Relaxed structures from a DFT study of 3C-SiC (F-43m) with Sb on 1.56% of the C sites (7.6×10²⁰ cm⁻³); periodic array of neutral dopants, at the undoped r2SCAN lattice

They can include metastable forms, forms that only their symmetry keeps from distorting, and reference structures, such as a clean host or a free molecule. Many lattices were held, and may come from another functional.

A doped cell (63 C, 1 Sb and 64 Si atoms), relaxed in r2SCAN on the undoped crystal's lattice:
128
Lattice="0 8.7134 8.7134 8.7134 0 8.7134 8.7134 8.7134 0" pbc="T T T"
Si 4.355 4.359 0.003
C 3.27 3.271 1.092
C 5.442 5.443 1.092
C 1.093 1.153 1.153
C 7.561 7.62 1.153
Si 4.358 2.179 2.179
Si 2.181 4.359 2.176
Si 6.534 4.356 2.179
Si 4.355 6.532 2.176
Si 8.71 6.532 2.197
Si 10.895 8.716 2.197
C 3.27 1.092 3.271
C 1.098 3.268 3.268
C 5.446 3.268 3.268
C 3.271 5.443 3.264
C 7.621 5.443 3.271
C 5.446 7.616 3.268
C 9.803 7.624 3.27
C 7.621 9.806 3.272
Si 4.355 0.003 4.359
Si 2.181 2.176 4.359
Si 6.534 2.179 4.356
Si 4.358 4.356 4.356
Si 8.711 4.359 4.359
Si 6.537 6.532 4.359
Si 10.894 6.533 4.361
Si 8.711 8.716 4.361
Si 6.535 10.892 4.357
C 5.442 1.092 5.443
C 3.271 3.264 5.443
C 7.621 3.271 5.443
C 1.093 5.382 5.382
C 5.449 5.443 5.443
C 9.802 5.446 5.446
C 3.331 7.62 5.382
C 7.624 7.624 5.446
C 11.981 7.625 5.446
C 5.451 9.806 5.442
C 9.803 9.803 5.446
C 7.621 11.976 5.442
Si 4.355 2.176 6.532
Si 8.71 2.197 6.532
Si 6.537 4.359 6.532
Si 10.894 4.361 6.533
Si 4.375 6.532 6.532
Si 8.713 6.535 6.535
Si 13.066 6.533 6.533
Si 6.539 8.716 6.533
Si 10.892 8.713 6.535
Si 15.23 8.716 6.532
Si 8.711 10.887 6.533
Si 10.895 13.051 6.532
C 7.561 1.153 7.62
C 5.446 3.268 7.616
C 9.803 3.27 7.624
C 3.331 5.382 7.62
C 7.624 5.446 7.624
C 11.981 5.446 7.625
Sb 1.089 7.624 7.624
C 5.448 7.624 7.624
C 9.803 7.624 7.624
C 14.157 7.624 7.624
C 7.624 9.803 7.625
C 11.981 9.803 7.624
C 3.331 9.866 7.628
C 5.446 11.981 7.633
C 9.803 11.978 7.624
C 7.561 14.096 7.628
Si 10.895 2.197 8.716
Si 8.711 4.361 8.716
Si 6.539 6.533 8.716
Si 10.892 6.535 8.713
Si 15.23 6.532 8.716
Si 4.375 8.716 8.716
Si 8.713 8.713 8.713
Si 13.066 8.716 8.716
Si 6.537 10.89 8.716
Si 10.894 10.887 8.716
Si 15.212 10.928 8.715
Si 13.106 13.034 8.715
Si 8.71 13.051 8.716
Si 17.187 8.953 8.953
Si 11.132 15.008 8.953
C 7.621 3.272 9.806
C 5.451 5.442 9.806
C 9.803 5.446 9.803
C 7.624 7.625 9.803
C 11.981 7.624 9.803
C 5.449 9.806 9.806
C 9.802 9.803 9.803
C 14.154 9.806 9.806
C 7.621 11.978 9.806
C 11.984 11.976 9.806
C 3.331 7.628 9.866
C 9.798 14.096 9.866
Si 6.535 4.357 10.892
Si 8.711 6.533 10.887
Si 6.537 8.716 10.89
Si 10.894 8.716 10.887
Si 15.212 8.715 10.928
Si 8.711 10.89 10.89
Si 13.07 10.892 10.892
Si 17.425 10.928 10.928
Si 10.894 13.034 10.928
Si 13.106 15.246 10.928
C 7.621 5.442 11.976
C 5.446 7.633 11.981
C 9.803 7.624 11.978
C 7.621 9.806 11.978
C 11.984 9.806 11.976
C 9.794 11.981 11.981
C 14.159 11.981 11.981
C 11.984 14.156 11.986
Si 13.106 8.715 13.034
Si 10.894 10.928 13.034
Si 17.425 13.034 13.034
Si 15.212 15.246 13.034
Si 10.895 6.532 13.051
Si 8.71 8.716 13.051
Si 13.07 13.07 13.07
C 7.561 7.628 14.096
C 9.798 9.866 14.096
C 11.984 11.986 14.156
C 14.154 14.156 14.156
Si 11.132 8.953 15.008
Si 17.187 15.008 15.008
Si 13.106 10.928 15.246
Si 15.212 13.034 15.246
